Relaxed structures: ZrS2

A uniaxial stress strained ZrS2 along [11-20]. Positive strain is tensile. The atoms and the rest of the lattice relaxed, so that the only stress is the imposed one.

ZrS2 (P63mc), +1% uniaxial strain along [11-20], relaxed in HSE06+D3 (VASP):
{"group": "Cmc2_1", "cell": {"a": 3.699, "b": 6.332, "c": 12.073}, "sites": [["S", "4a", 0, 0.0029, 0.8817], ["S", "4a", 0, 0.3346, 0.1183], ["Zr", "4a", 0, 0.3313, 0.5]]}

ZrS2 (P63mc), +1% uniaxial strain along [11-20], relaxed in rVV10 (our DFT code):
{"group": "Cmc2_1", "cell": {"a": 3.743, "b": 6.406, "c": 11.752}, "sites": [["S", "4a", 0, 0.0028, 0.8766], ["S", "4a", 0, 0.3344, 0.1233], ["Zr", "4a", 0, 0.3314, 0.5]]}

ZrS2 (P63mc), +1% uniaxial strain along [11-20], relaxed in r2SCAN+D3(BJ) (our DFT code):
{"group": "Cmc2_1", "cell": {"a": 3.711, "b": 6.351, "c": 11.785}, "sites": [["S", "4a", 0, 0.0025, 0.8785], ["S", "4a", 0, 0.3342, 0.1215], ["Zr", "4a", 0, 0.3317, 0.5]]}

ZrS2 (P63mc), +2% uniaxial strain along [11-20], relaxed in HSE06+D3 (VASP):
{"group": "Cmc2_1", "cell": {"a": 3.736, "b": 6.319, "c": 12.047}, "sites": [["S", "4a", 0, 0.0054, 0.882], ["S", "4a", 0, 0.3355, 0.118], ["Zr", "4a", 0, 0.3296, 0.5]]}

ZrS2 (P63mc), +2% uniaxial strain along [11-20], relaxed in rVV10 (our DFT code):
{"group": "Cmc2_1", "cell": {"a": 3.78, "b": 6.393, "c": 11.722}, "sites": [["S", "4a", 0, 0.0052, 0.8769], ["S", "4a", 0, 0.3352, 0.1231], ["Zr", "4a", 0, 0.3299, 0.5]]}

ZrS2 (P63mc), +2% uniaxial strain along [11-20], relaxed in r2SCAN+D3(BJ) (our DFT code):
{"group": "Cmc2_1", "cell": {"a": 3.748, "b": 6.339, "c": 11.758}, "sites": [["S", "4a", 0, 0.1651, 0.8788], ["S", "4a", 0, 0.495, 0.1212], ["Zr", "4a", 0, 0.1699, 0.5]]}

ZrS2 (P63mc), +3% uniaxial strain along [11-20], relaxed in HSE06+D3 (VASP):
{"group": "Cmc2_1", "cell": {"a": 3.772, "b": 6.307, "c": 12.02}, "sites": [["S", "4a", 0, 0.0082, 0.8823], ["S", "4a", 0, 0.3366, 0.1177], ["Zr", "4a", 0, 0.3276, 0.5]]}

ZrS2 (P63mc), +3% uniaxial strain along [11-20], relaxed in rVV10 (our DFT code):
{"group": "Cmc2_1", "cell": {"a": 3.817, "b": 6.38, "c": 11.691}, "sites": [["S", "4a", 0, 0.1637, 0.8772], ["S", "4a", 0, 0.4921, 0.1228], ["Zr", "4a", 0, 0.1719, 0.5]]}

ZrS2 (P63mc), +3% uniaxial strain along [11-20], relaxed in r2SCAN+D3(BJ) (our DFT code):
{"group": "Cmc2_1", "cell": {"a": 3.784, "b": 6.326, "c": 11.73}, "sites": [["S", "4a", 0, 0.0076, 0.8791], ["S", "4a", 0, 0.3359, 0.1209], ["Zr", "4a", 0, 0.3283, 0.5]]}

ZrS2 (P63mc), +3% uniaxial strain along [11-20], relaxed in LDA (VASP):
{"group": "Cmc2_1", "cell": {"a": 3.714, "b": 6.21, "c": 11.406}, "sites": [["S", "4a", 0, 0.1666, 0.8749], ["S", "4a", 0, 0.4941, 0.1251], ["Zr", "4a", 0, 0.1695, 0.5]]}

ZrS2 (P63mc), +3% uniaxial strain along [11-20], other dimensions held, relaxed in HSE06+D3 (VASP):
{"group": "Cmc2_1", "cell": {"a": 3.772, "b": 6.344, "c": 12.098}, "sites": [["S", "4a", 0, 0.0055, 0.8834], ["S", "4a", 0, 0.3348, 0.1166], ["Zr", "4a", 0, 0.3299, 0.5]]}

ZrS2 (P63mc), +3% uniaxial strain along [11-20], other dimensions held, relaxed in rVV10 (our DFT code):
{"group": "Cmc2_1", "cell": {"a": 3.817, "b": 6.419, "c": 11.781}, "sites": [["S", "4a", 0, 0.1657, 0.8784], ["S", "4a", 0, 0.4951, 0.1216], ["Zr", "4a", 0, 0.1695, 0.5]]}

ZrS2 (P63mc), +3% uniaxial strain along [11-20], other dimensions held, relaxed in r2SCAN+D3(BJ) (our DFT code):
{"group": "Cmc2_1", "cell": {"a": 3.784, "b": 6.364, "c": 11.811}, "sites": [["S", "4a", 0, 0.0052, 0.8803], ["S", "4a", 0, 0.3344, 0.1197], ["Zr", "4a", 0, 0.3303, 0.5]]}
